Relaxed structures: K4MnBr6

One point defect at a time was put into K4MnBr6: K vacancy (6-fold site); K vacancy (8-fold site). The perfect cell has 44 atoms. Its lattice was held, and the atoms relaxed.

K4MnBr6 (R-3c), spin-polarized, relaxed in r2SCAN:
{"group": "R-3c", "cell": {"a": 12.648, "c": 15.605}, "sites": [["Br", "36f", 0.0322, 0.1895, 0.8995], ["K", "6a", 0, 0, 0.25], ["K", "18e", 0, 0.3788, 0.75], ["Mn", "6b", 0, 0, 0]]}

K4MnBr6 (R-3c), spin-polarized, relaxed in r2SCAN+rVV10:
{"group": "R-3c", "cell": {"a": 12.487, "c": 15.445}, "sites": [["Br", "36f", 0.0325, 0.1912, 0.8988], ["K", "6a", 0, 0, 0.25], ["K", "18e", 0, 0.3792, 0.75], ["Mn", "6b", 0, 0, 0]]}

A neutral K vacancy (6-fold site) in K4MnBr6 (R-3c), 44-atom cell, spin-polarized, relaxed in r2SCAN:
{"group": "R32", "cell": {"a": 12.648, "c": 31.21}, "sites": [["Br", "18f", 0.0317, 0.1877, 0.1757], ["Br", "18f", 0.0318, 0.8449, 0.4241], ["Br", "18f", 0.0324, 0.1875, 0.6741], ["Br", "18f", 0.0351, 0.8455, 0.9242], ["K", "3a", 0, 0, 0], ["K", "6c", 0, 0, 0.2509], ["K", "9d", 0, 0.6194, 0], ["K", "9e", 0, 0.6306, 0.5], ["K", "18f", 0.0057, 0.385, 0.2476], ["Mn", "6c", 0, 0, 0.1255], ["Mn", "6c", 0, 0, 0.3779]]}

A neutral K vacancy (6-fold site) in K4MnBr6 (R-3c), 44-atom cell, spin-polarized, relaxed in PBEsol:
{"group": "R32", "cell": {"a": 12.489, "c": 30.948}, "sites": [["Br", "18f", 0.0317, 0.1872, 0.6752], ["Br", "18f", 0.0322, 0.8456, 0.9235], ["Br", "18f", 0.0331, 0.1873, 0.1739], ["Br", "18f", 0.0354, 0.8463, 0.4238], ["K", "3b", 0, 0, 0.5], ["K", "6c", 0, 0, 0.2492], ["K", "9d", 0, 0.6301, 0], ["K", "9e", 0, 0.6174, 0.5], ["K", "18f", 0.0059, 0.3865, 0.7477], ["Mn", "6c", 0, 0, 0.1225], ["Mn", "6c", 0, 0, 0.3745]]}

A neutral K vacancy (6-fold site) in K4MnBr6 (R-3c), 44-atom cell, spin-polarized, relaxed in r2SCAN+rVV10:
{"group": "R32", "cell": {"a": 12.487, "c": 30.89}, "sites": [["Br", "18f", 0.0313, 0.1889, 0.676], ["Br", "18f", 0.0322, 0.8441, 0.925], ["Br", "18f", 0.0327, 0.1892, 0.1742], ["Br", "18f", 0.0352, 0.8438, 0.4247], ["K", "3b", 0, 0, 0.5], ["K", "6c", 0, 0, 0.249], ["K", "9d", 0, 0.6297, 0], ["K", "9e", 0, 0.6195, 0.5], ["K", "18f", 0.005, 0.3843, 0.7478], ["Mn", "6c", 0, 0, 0.1217], ["Mn", "6c", 0, 0, 0.3745]]}

A neutral K vacancy (8-fold site) in K4MnBr6 (R-3c), 44-atom cell, spin-polarized, relaxed in r2SCAN:
{"group": "C2", "cell": {"a": 21.907, "b": 12.648, "c": 12.71, "beta": 125.07}, "sites": [["Br", "4c", 0.0141, 0.0635, 0.77], ["Br", "4c", 0.0204, 0.5657, 0.276], ["Br", "4c", 0.092, 0.2975, 0.2246], ["Br", "4c", 0.0962, 0.7954, 0.7397], ["Br", "4c", 0.0992, 0.7318, 0.0316], ["Br", "4c", 0.0997, 0.2426, 0.525], ["Br", "4c", 0.1512, 0.5164, 0.722], ["Br", "4c", 0.1538, 0.0151, 0.2212], ["Br", "4c", 0.1574, 0.4528, 0.019], ["Br", "4c", 0.1618, 0.9511, 0.5211], ["Br", "4c", 0.2274, 0.1836, 0.9722], ["Br", "4c", 0.2338, 0.6853, 0.4793], ["K", "2a", 0, 0.1259, 0], ["K", "2a", 0, 0.5038, 0], ["K", "2b", 0, 0.6371, 0.5], ["K", "4c", 0.0588, 0.8178, 0.2482], ["K", "4c", 0.0593, 0.3101, 0.7412], ["K", "4c", 0.1899, 0.4367, 0.5002], ["K", "4c", 0.1905, 0.9345, 0.007], ["K", "4c", 0.2449, 0.1198, 0.7468], ["K", "4c", 0.2495, 0.2454, 0.2489], ["Mn", "4c", 0.1242, 0.1239, 0.3771], ["Mn", "4c", 0.1257, 0.6251, 0.8761]]}

A neutral K vacancy (8-fold site) in K4MnBr6 (R-3c), 44-atom cell, spin-polarized, relaxed in PBEsol:
{"group": "C2", "cell": {"a": 21.632, "b": 12.489, "c": 12.586, "beta": 124.95}, "sites": [["Br", "4c", 0.0135, 0.0633, 0.7687], ["Br", "4c", 0.02, 0.5652, 0.2749], ["Br", "4c", 0.0926, 0.2964, 0.2247], ["Br", "4c", 0.0962, 0.7937, 0.7392], ["Br", "4c", 0.0984, 0.7322, 0.0282], ["Br", "4c", 0.0995, 0.2432, 0.5229], ["Br", "4c", 0.1516, 0.5157, 0.7249], ["Br", "4c", 0.1546, 0.0146, 0.2233], ["Br", "4c", 0.1571, 0.4546, 0.0185], ["Br", "4c", 0.1615, 0.953, 0.5211], ["Br", "4c", 0.2278, 0.1842, 0.9734], ["Br", "4c", 0.2336, 0.6859, 0.4801], ["K", "2a", 0, 0.1242, 0], ["K", "2a", 0, 0.5048, 0], ["K", "2b", 0, 0.6341, 0.5], ["K", "4c", 0.0586, 0.3103, 0.7425], ["K", "4c", 0.0588, 0.8186, 0.2505], ["K", "4c", 0.1906, 0.9344, 0.0054], ["K", "4c", 0.1907, 0.436, 0.4983], ["K", "4c", 0.2451, 0.122, 0.7467], ["K", "4c", 0.2495, 0.2433, 0.2493], ["Mn", "4c", 0.1244, 0.1241, 0.377], ["Mn", "4c", 0.1256, 0.6251, 0.8759]]}

A neutral K vacancy (8-fold site) in K4MnBr6 (R-3c), 44-atom cell, spin-polarized, relaxed in r2SCAN+rVV10:
{"group": "C2", "cell": {"a": 21.628, "b": 12.487, "c": 12.57, "beta": 125.0}, "sites": [["Br", "4c", 0.0162, 0.0636, 0.7707], ["Br", "4c", 0.021, 0.5658, 0.2769], ["Br", "4c", 0.0916, 0.2999, 0.2244], ["Br", "4c", 0.0963, 0.799, 0.7393], ["Br", "4c", 0.0989, 0.2418, 0.5262], ["Br", "4c", 0.0995, 0.7325, 0.0343], ["Br", "4c", 0.1512, 0.5163, 0.7188], ["Br", "4c", 0.1534, 0.0149, 0.2215], ["Br", "4c", 0.1575, 0.4505, 0.0192], ["Br", "4c", 0.1601, 0.9478, 0.5215], ["Br", "4c", 0.2264, 0.1835, 0.9721], ["Br", "4c", 0.2333, 0.6847, 0.4773], ["K", "2a", 0, 0.1273, 0], ["K", "2a", 0, 0.504, 0], ["K", "2b", 0, 0.6405, 0.5], ["K", "4c", 0.058, 0.8174, 0.2464], ["K", "4c", 0.0589, 0.3121, 0.7415], ["K", "4c", 0.1903, 0.4358, 0.5008], ["K", "4c", 0.1916, 0.9337, 0.009], ["K", "4c", 0.2444, 0.1174, 0.7473], ["K", "4c", 0.2496, 0.246, 0.2499], ["Mn", "4c", 0.1235, 0.1232, 0.3776], ["Mn", "4c", 0.1258, 0.6257, 0.8757]]}
